Trigonal PtZrSnSe6 from first principles

This crystal was derived from HfZrSnSe6 (P312; itself made from ZrSe2 by substitution) by replacing Hf by Pt.

Method
Structure relaxed by r2SCAN+rVV10 in the program VASP. Also run on that structure: the hybrid HSE06 (VASP) and TM (VASP). Relaxed separately: rev-vdW-DF2 (VASP).

Computing times, on virtual CPUs of a shared Intel Xeon server
Method | k-points | One run
r2SCAN+rVV10 (VASP) | 4×4×4 | not given
rev-vdW-DF2 (VASP) | 4×4×4 | not given
TM (VASP) | 4×4×4 | not given
r2SCAN (GPAW) | 4×4×4 | 3.9 min on 4 CPUs
PBEsol0 (VASP) | 3×3×2 | not given
HSE06 (VASP) | 3×3×2 | not given
One run is the wall time to compute the 9-atom cell from scratch, at fixed geometry with those k-points, plus any analysis of its bands, orbitals and charges, which differs between methods.

Spin-orbit coupling is left out of the properties listed below, though the crystal holds Pt. TM is Tao and Mo's meta-GGA, which comes from an expansion of the density matrix. TM typically makes a semiconductor's gap 1.0 eV too narrow.

Structure
{"space_group": "P312 (No. 149)", "abc_angstrom": [6.489, 6.489, 6.305], "angles": [90, 90, 120], "sites": [["Se", "6l", 0.3538, 0.332, 0.2427], ["Zr", "1c", 0.3333, 0.6667, 0], ["Sn", "1a", 0, 0, 0], ["Pt", "1e", 0.6667, 0.3333, 0]]}

Zr has 6 Se at 2.71 Å; Sn has 6 Se at 2.70 Å; Pt has 6 Se at 2.54 Å.

Properties
Property | r2SCAN+rVV10 | HSE06 | rev-vdW-DF2 | TM
Band gap (eV) | 0.85 | 1.24 | 0.39 | 0.70
Formation energy (eV/atom) | −0.740 | n/a | −0.608 | n/a
Volume per atom (Å³) | 25.54 | n/a | 25.39 | n/a
Harmonic-mean electron mass (m_e) | 0.698 | n/a | 0.545 | 0.725
Harmonic-mean hole mass (m_e) | 0.42 | n/a | 0.36 | 0.46
Highest TO phonon at Γ (cm⁻¹) | n/a | n/a | 223 | n/a

In r2SCAN+rVV10 the gap is indirect; the valence edge is mainly Se p; the conduction edge is mainly Zr d, Sn s and Se p. The hybrid PBEsol0 in the program VASP disagrees on the band gap, giving 1.77 eV.

Stability
At 0 K, r2SCAN+rVV10 finds a vibration that is very soft or unstable.